Zn3CdP8 (P1)

This crystal was derived from CdP2 (Pna21) by replacing 75% of the Cd by Zn in an ordered pattern.

The DFT code relaxed the cell in r2SCAN, with the DFT code's soft PAW datasets, plane waves to 500 eV, Gaussian smearing of 0.02 eV. That geometry also served for the hybrid HSE06. A copy was also relaxed with PBEsol.

Computing times, on virtual CPUs of a shared AMD EPYC server
Method | k-points | One run
r2SCAN | 3×5×5 | 1.8 min on 1 CPU
PBEsol | 3×5×5 | 63 s on 1 CPU
HSE06 | 2×3×3 | 63 s on 1 CPU
One run is the wall time to compute the 12-atom cell from scratch, at fixed geometry with those k-points, plus any analysis of its bands, orbitals and charges, which differs between methods.

The formation energy's elemental references include orthorhombic P.

The crystal is triclinic, P1 (No. 1), with a = 5.056 Å, b = 5.180 Å, c = 9.408 Å, α = 89.4°, β = 89.3°, γ = 90.0°. Its sites are P (0.846, 0.750, 0.008), (0.352, 0.267, 0.000), (0.346, 0.230, 0.487), (0.833, 0.759, 0.494), (0.668, 0.435, 0.133), (0.173, 0.582, 0.881), (0.160, 0.928, 0.363), (0.641, 0.047, 0.625); Zn (0.003, 0.103, 0.148), (0.505, 0.910, 0.856), (0.495, 0.595, 0.349); Cd (0.992, 0.395, 0.657).

At 0 K, r2SCAN finds no imaginary vibration at the zone centre. Its r2SCAN energy of mixing from CdP2 and ZnP2 in the Pna21 structure is +12 meV/atom.

Property | r2SCAN | HSE06 | PBEsol
Band gap (eV) | 1.47 | 1.97 | 1.15
Formation energy (eV/atom) | −0.285 | n/a | −0.206
Volume per atom (Å³) | 20.53 | n/a | 20.14
Mean static permittivity | 10.1 | n/a | 11.2
Bulk modulus (GPa) | n/a | n/a | 73
Harmonic-mean electron mass (m_e) | 0.533 | n/a | 0.516

In r2SCAN the gap is indirect; the valence edge is mainly P p; the conduction edge is mainly P p and P s. The machine-learned potential SevenNet-0 disagrees on the bulk modulus, giving 48 GPa.